Relaxed structures: SiS2

Shear strain was applied to SiS2 between [0001] and [11-20]. The strain is the decrease of the right angle between them, in hundredths of a radian. Only the atoms relaxed in the strained cells.

SiS2 (P-3m1), relaxed in vdW-DF2 (SIESTA):
{"group": "P-3m1", "cell": {"a": 3.419, "c": 6.021}, "sites": [["S", "2d", "1/3", "2/3", 0.225], ["Si", "1a", 0, 0, 0]]}

SiS2 (P-3m1), +2.25% shear strain between [0001] and [11-20], relaxed in HSE06+D3 (VASP):
{"group": "P-1", "cell": {"a": 3.257, "b": 3.257, "c": 5.969, "alpha": 90.65, "beta": 90.65, "gamma": 120.0}, "sites": [["S", "2i", 0.3419, 0.6752, 0.2183], ["Si", "1a", 0, 0, 0]]}

SiS2 (P-3m1), +2.25% shear strain between [0001] and [11-20], relaxed in rev-vdW-DF2 (VASP):
{"group": "P-1", "cell": {"a": 3.291, "b": 3.291, "c": 5.812, "alpha": 90.64, "beta": 90.64, "gamma": 120.0}, "sites": [["S", "2i", 0.3415, 0.6747, 0.2284], ["Si", "1a", 0, 0, 0]]}

SiS2 (P-3m1), +2.25% shear strain between [0001] and [11-20], relaxed in r2SCAN+D3(BJ) (VASP):
{"group": "P-1", "cell": {"a": 3.273, "b": 3.273, "c": 5.838, "alpha": 90.64, "beta": 90.64, "gamma": 120.0}, "sites": [["S", "2i", 0.3416, 0.6748, 0.2245], ["Si", "1a", 0, 0, 0]]}

SiS2 (P-3m1), +2.25% shear strain between [0001] and [11-20], relaxed in vdW-DF2 (SIESTA):
{"group": "P-1", "cell": {"a": 3.419, "b": 3.419, "c": 6.023, "alpha": 90.64, "beta": 90.64, "gamma": 120.0}, "sites": [["S", "2i", 0.3413, 0.6746, 0.2249], ["Si", "1a", 0, 0, 0]]}

SiS2 (P-3m1), +4.5% shear strain between [0001] and [11-20], relaxed in HSE06+D3 (VASP):
{"group": "P-1", "cell": {"a": 3.258, "b": 3.258, "c": 5.97, "alpha": 91.29, "beta": 91.29, "gamma": 119.99}, "sites": [["S", "2i", 0.3505, 0.6837, 0.2184], ["Si", "1a", 0, 0, 0]]}

SiS2 (P-3m1), +4.5% shear strain between [0001] and [11-20], relaxed in rev-vdW-DF2 (VASP):
{"group": "P-1", "cell": {"a": 3.291, "b": 3.291, "c": 5.813, "alpha": 91.29, "beta": 91.29, "gamma": 119.99}, "sites": [["S", "2i", 0.3497, 0.6827, 0.2285], ["Si", "1a", 0, 0, 0]]}

SiS2 (P-3m1), +4.5% shear strain between [0001] and [11-20], relaxed in r2SCAN+D3(BJ) (VASP):
{"group": "P-1", "cell": {"a": 3.273, "b": 3.273, "c": 5.839, "alpha": 91.29, "beta": 91.29, "gamma": 119.99}, "sites": [["S", "2i", 0.3499, 0.6829, 0.2245], ["Si", "1a", 0, 0, 0]]}

SiS2 (P-3m1), +4.5% shear strain between [0001] and [11-20], relaxed in vdW-DF2 (SIESTA):
{"group": "P-1", "cell": {"a": 3.419, "b": 3.419, "c": 6.025, "alpha": 91.29, "beta": 91.29, "gamma": 119.99}, "sites": [["S", "2i", 0.3494, 0.6825, 0.225], ["Si", "1a", 0, 0, 0]]}

SiS2 (P-3m1), +6.75% shear strain between [0001] and [11-20], relaxed in HSE06+D3 (VASP):
{"group": "P-1", "cell": {"a": 3.258, "b": 3.258, "c": 5.971, "alpha": 91.93, "beta": 91.93, "gamma": 119.97}, "sites": [["S", "2i", 0.3592, 0.6921, 0.2185], ["Si", "1a", 0, 0, 0]]}

SiS2 (P-3m1), +6.75% shear strain between [0001] and [11-20], relaxed in rev-vdW-DF2 (VASP):
{"group": "P-1", "cell": {"a": 3.291, "b": 3.291, "c": 5.815, "alpha": 91.93, "beta": 91.93, "gamma": 119.97}, "sites": [["S", "2i", 0.358, 0.6907, 0.2285], ["Si", "1a", 0, 0, 0]]}

SiS2 (P-3m1), +6.75% shear strain between [0001] and [11-20], relaxed in r2SCAN+D3(BJ) (VASP):
{"group": "P-1", "cell": {"a": 3.273, "b": 3.273, "c": 5.841, "alpha": 91.93, "beta": 91.93, "gamma": 119.97}, "sites": [["S", "2i", 0.3583, 0.6911, 0.2246], ["Si", "1a", 0, 0, 0]]}

SiS2 (P-3m1), +6.75% shear strain between [0001] and [11-20], relaxed in vdW-DF2 (SIESTA):
{"group": "P-1", "cell": {"a": 3.42, "b": 3.42, "c": 6.026, "alpha": 91.93, "beta": 91.93, "gamma": 119.97}, "sites": [["S", "2i", 0.3576, 0.6904, 0.2251], ["Si", "1a", 0, 0, 0]]}
